Relaxed structures: CdZn2S2Se

One point defect at a time was put into CdZn2S2Se: Zn vacancy (next to 3 S and 1 Se); Zn vacancy (next to 4 S); Se vacancy. The perfect cell has 24 atoms. Its lattice was held, and the atoms relaxed.

CdZn2S2Se (R3m), relaxed in r2SCAN (our DFT code):
{"group": "R3m", "cell": {"a": 3.954, "c": 29.762}, "sites": [["Cd", "3a", 0, 0, 0.4498], ["S", "3a", 0, 0, 0.3036], ["S", "3a", 0, 0, 0.5346], ["Se", "3a", 0, 0, 0.0761], ["Zn", "3a", 0, 0, 0.2253], ["Zn", "3a", 0, 0, 0.994]]}

CdZn2S2Se (R3m), relaxed in r2SCAN+D4 (our DFT code):
{"group": "R3m", "cell": {"a": 3.937, "c": 29.669}, "sites": [["Cd", "3a", 0, 0, 0.4499], ["S", "3a", 0, 0, 0.3036], ["S", "3a", 0, 0, 0.5346], ["Se", "3a", 0, 0, 0.076], ["Zn", "3a", 0, 0, 0.2253], ["Zn", "3a", 0, 0, 0.9939]]}

CdZn2S2Se (R3m), relaxed in MS-B86bl (VASP):
{"group": "R3m", "cell": {"a": 3.991, "c": 29.89}, "sites": [["Cd", "3a", 0, 0, 0.4494], ["S", "3a", 0, 0, 0.3038], ["S", "3a", 0, 0, 0.5344], ["Se", "3a", 0, 0, 0.0764], ["Zn", "3a", 0, 0, 0.2251], ["Zn", "3a", 0, 0, 0.9941]]}

CdZn2S2Se (R3m), relaxed in LDA (SIESTA):
{"group": "R3m", "cell": {"a": 3.912, "c": 29.457}, "sites": [["Cd", "3a", 0, 0, 0.4502], ["S", "3a", 0, 0, 0.3036], ["S", "3a", 0, 0, 0.5345], ["Se", "3a", 0, 0, 0.0764], ["Zn", "3a", 0, 0, 0.2249], ["Zn", "3a", 0, 0, 0.9938]]}

A neutral Zn vacancy (next to 3 S and 1 Se) in CdZn2S2Se (R3m), 24-atom cell, relaxed in r2SCAN (our DFT code):
{"group": "R3m", "cell": {"a": 7.908, "c": 29.762}, "sites": [["Cd", "3a", 0, 0, 0.5509], ["Cd", "9b", 0.0176, 0.5088, 0.5491], ["S", "3a", 0, 0, 0.4667], ["S", "3a", 0, 0, 0.6945], ["S", "9b", 0.0009, 0.5004, 0.4648], ["S", "9b", 0.1688, 0.3376, 0.0292], ["Se", "3a", 0, 0, 0.9314], ["Se", "9b", 0.0054, 0.5027, 0.9237], ["Zn", "3a", 0, 0, 0.7727], ["Zn", "9b", 0.0091, 0.5046, 0.0087], ["Zn", "9b", 0.1677, 0.3354, 0.106]]}

A neutral Zn vacancy (next to 3 S and 1 Se) in CdZn2S2Se (R3m), 24-atom cell, relaxed in PBEsol (our DFT code):
{"group": "R3m", "cell": {"a": 7.851, "c": 29.544}, "sites": [["Cd", "3a", 0, 0, 0.4495], ["Cd", "9b", 0.1767, 0.3534, 0.7842], ["S", "3a", 0, 0, 0.3057], ["S", "3a", 0, 0, 0.5337], ["S", "9b", 0.1668, 0.3335, 0.6381], ["S", "9b", 0.1672, 0.3344, 0.8684], ["Se", "3a", 0, 0, 0.067], ["Se", "9b", 0.1696, 0.3391, 0.4097], ["Zn", "3a", 0, 0, 0.2273], ["Zn", "9b", 0.0018, 0.5009, 0.2274], ["Zn", "9b", 0.1718, 0.3435, 0.3244]]}

A neutral Zn vacancy (next to 3 S and 1 Se) in CdZn2S2Se (R3m), 24-atom cell, relaxed in r2SCAN+D4 (our DFT code):
{"group": "R3m", "cell": {"a": 7.873, "c": 29.669}, "sites": [["Cd", "3a", 0, 0, 0.5505], ["Cd", "9b", 0.0189, 0.5094, 0.5491], ["S", "3a", 0, 0, 0.4664], ["S", "3a", 0, 0, 0.6945], ["S", "9b", 0.001, 0.5005, 0.4649], ["S", "9b", 0.1677, 0.3354, 0.0289], ["Se", "3a", 0, 0, 0.9324], ["Se", "9b", 0.0054, 0.5027, 0.9238], ["Zn", "3a", 0, 0, 0.7727], ["Zn", "9b", 0.0092, 0.5046, 0.0087], ["Zn", "9b", 0.1674, 0.3349, 0.1059]]}

A neutral Zn vacancy (next to 3 S and 1 Se) in CdZn2S2Se (R3m), 24-atom cell, relaxed in LDA (SIESTA):
{"group": "R3m", "cell": {"a": 7.825, "c": 29.457}, "sites": [["Cd", "3a", 0, 0, 0.5497], ["Cd", "9b", 0.0249, 0.5125, 0.5493], ["S", "3a", 0, 0, 0.4656], ["S", "3a", 0, 0, 0.6941], ["S", "9b", 0.0017, 0.5008, 0.4653], ["S", "9b", 0.0071, 0.5036, 0.6946], ["Se", "3a", 0, 0, 0.9364], ["Se", "9b", 0.0061, 0.503, 0.9233], ["Zn", "3a", 0, 0, 0.7725], ["Zn", "9b", 0.0107, 0.5054, 0.0091], ["Zn", "9b", 0.1671, 0.3342, 0.1058]]}

A neutral Zn vacancy (next to 4 S) in CdZn2S2Se (R3m), 24-atom cell, relaxed in r2SCAN (our DFT code):
{"group": "R3m", "cell": {"a": 7.908, "c": 29.762}, "sites": [["Cd", "3a", 0, 0, 0.5482], ["Cd", "9b", 0.1672, 0.3343, 0.8802], ["S", "3a", 0, 0, 0.4644], ["S", "3a", 0, 0, 0.6974], ["S", "9b", 0.167, 0.3341, 0.0295], ["S", "9b", 0.1692, 0.3384, 0.7981], ["Se", "3a", 0, 0, 0.9237], ["Se", "9b", 0.0007, 0.5004, 0.9242], ["Zn", "3a", 0, 0, 0.008], ["Zn", "9b", 0.0088, 0.5044, 0.7759], ["Zn", "9b", 0.171, 0.3421, 0.3421]]}

A neutral Zn vacancy (next to 4 S) in CdZn2S2Se (R3m), 24-atom cell, relaxed in PBEsol (our DFT code):
{"group": "R3m", "cell": {"a": 7.851, "c": 29.544}, "sites": [["Cd", "3a", 0, 0, 0.4521], ["Cd", "9b", 0.0015, 0.5007, 0.4535], ["S", "3a", 0, 0, 0.3013], ["S", "3a", 0, 0, 0.5358], ["S", "9b", 0.0008, 0.5004, 0.3038], ["S", "9b", 0.0011, 0.5006, 0.5356], ["Se", "3a", 0, 0, 0.0765], ["Se", "9b", 0.167, 0.3339, 0.4092], ["Zn", "3a", 0, 0, 0.992], ["Zn", "9b", 0.0094, 0.5047, 0.9911], ["Zn", "9b", 0.1716, 0.3431, 0.5571]]}

A neutral Zn vacancy (next to 4 S) in CdZn2S2Se (R3m), 24-atom cell, relaxed in r2SCAN+D4 (our DFT code):
{"group": "R3m", "cell": {"a": 7.873, "c": 29.669}, "sites": [["Cd", "3a", 0, 0, 0.0481], ["Cd", "9b", 0.167, 0.334, 0.3799], ["S", "3a", 0, 0, 0.198], ["S", "3a", 0, 0, 0.9644], ["S", "9b", 0.1671, 0.3341, 0.5296], ["S", "9b", 0.168, 0.336, 0.2978], ["Se", "3a", 0, 0, 0.4238], ["Se", "9b", 0.001, 0.5005, 0.4243], ["Zn", "3a", 0, 0, 0.5081], ["Zn", "9b", 0.009, 0.5045, 0.276], ["Zn", "9b", 0.1711, 0.3422, 0.8423]]}

A neutral Zn vacancy (next to 4 S) in CdZn2S2Se (R3m), 24-atom cell, relaxed in LDA (SIESTA):
{"group": "R3m", "cell": {"a": 7.825, "c": 29.457}, "sites": [["Cd", "3a", 0, 0, 0.0475], ["Cd", "9b", 0.1674, 0.3349, 0.379], ["S", "3a", 0, 0, 0.201], ["S", "3a", 0, 0, 0.9641], ["S", "9b", 0.0077, 0.5038, 0.9635], ["S", "9b", 0.1671, 0.3341, 0.5299], ["Se", "3a", 0, 0, 0.4233], ["Se", "9b", 0.0009, 0.5005, 0.424], ["Zn", "3a", 0, 0, 0.5082], ["Zn", "9b", 0.0109, 0.5055, 0.2769], ["Zn", "9b", 0.1713, 0.3427, 0.8428]]}

A neutral Se vacancy in CdZn2S2Se (R3m), 24-atom cell, relaxed in r2SCAN (our DFT code):
{"group": "R3m", "cell": {"a": 7.908, "c": 29.762}, "sites": [["Cd", "3a", 0, 0, 0.5534], ["Cd", "9b", 0.0781, 0.539, 0.5538], ["S", "3a", 0, 0, 0.4662], ["S", "3a", 0, 0, 0.6935], ["S", "9b", 0.0034, 0.5017, 0.4657], ["S", "9b", 0.1678, 0.3356, 0.0287], ["Se", "9b", 0.0182, 0.5091, 0.9192], ["Zn", "3a", 0, 0, 0.0216], ["Zn", "3a", 0, 0, 0.7726], ["Zn", "9b", 0.1669, 0.3339, 0.11], ["Zn", "9b", 0.1694, 0.3388, 0.3345]]}

A neutral Se vacancy in CdZn2S2Se (R3m), 24-atom cell, relaxed in PBEsol (our DFT code):
{"group": "R3m", "cell": {"a": 7.851, "c": 29.544}, "sites": [["Cd", "3a", 0, 0, 0.4459], ["Cd", "9b", 0.2061, 0.4122, 0.78], ["S", "3a", 0, 0, 0.3066], ["S", "3a", 0, 0, 0.5332], ["S", "9b", 0.0033, 0.5016, 0.3045], ["S", "9b", 0.1685, 0.337, 0.8676], ["Se", "9b", 0.1769, 0.3537, 0.4144], ["Zn", "3a", 0, 0, 0.2275], ["Zn", "3a", 0, 0, 0.9783], ["Zn", "9b", 0.0011, 0.5005, 0.2233], ["Zn", "9b", 0.0052, 0.5026, 0.9988]]}

A neutral Se vacancy in CdZn2S2Se (R3m), 24-atom cell, relaxed in r2SCAN+D4 (our DFT code):
{"group": "R3m", "cell": {"a": 7.873, "c": 29.669}, "sites": [["Cd", "3a", 0, 0, 0.0531], ["Cd", "9b", 0.0788, 0.5394, 0.054], ["S", "3a", 0, 0, 0.1936], ["S", "3a", 0, 0, 0.9661], ["S", "9b", 0.0033, 0.5017, 0.9659], ["S", "9b", 0.1679, 0.3358, 0.5286], ["Se", "9b", 0.0184, 0.5092, 0.4192], ["Zn", "3a", 0, 0, 0.2726], ["Zn", "3a", 0, 0, 0.5212], ["Zn", "9b", 0.1668, 0.3335, 0.6099], ["Zn", "9b", 0.1694, 0.3388, 0.8345]]}

A neutral Se vacancy in CdZn2S2Se (R3m), 24-atom cell, relaxed in MS-B86bl (VASP):
{"group": "R3m", "cell": {"a": 7.983, "c": 29.89}, "sites": [["Cd", "3a", 0, 0, 0.5545], ["Cd", "9b", 0.078, 0.539, 0.5535], ["S", "3a", 0, 0, 0.4666], ["S", "3a", 0, 0, 0.6934], ["S", "9b", 0.0033, 0.5017, 0.4653], ["S", "9b", 0.1676, 0.3352, 0.0286], ["Se", "9b", 0.0183, 0.5092, 0.9192], ["Zn", "3a", 0, 0, 0.022], ["Zn", "3a", 0, 0, 0.7726], ["Zn", "9b", 0.1676, 0.3351, 0.1099], ["Zn", "9b", 0.1694, 0.3388, 0.3348]]}

A neutral Se vacancy in CdZn2S2Se (R3m), 24-atom cell, relaxed in LDA (SIESTA):
{"group": "R3m", "cell": {"a": 7.825, "c": 29.457}, "sites": [["Cd", "3a", 0, 0, 0.0541], ["Cd", "9b", 0.0814, 0.5407, 0.0531], ["S", "3a", 0, 0, 0.1935], ["S", "3a", 0, 0, 0.9673], ["S", "9b", 0.0039, 0.502, 0.9663], ["S", "9b", 0.1688, 0.3376, 0.529], ["Se", "9b", 0.022, 0.511, 0.4184], ["Zn", "3a", 0, 0, 0.2727], ["Zn", "3a", 0, 0, 0.5207], ["Zn", "9b", 0.1673, 0.3346, 0.6102], ["Zn", "9b", 0.1693, 0.3385, 0.8345]]}
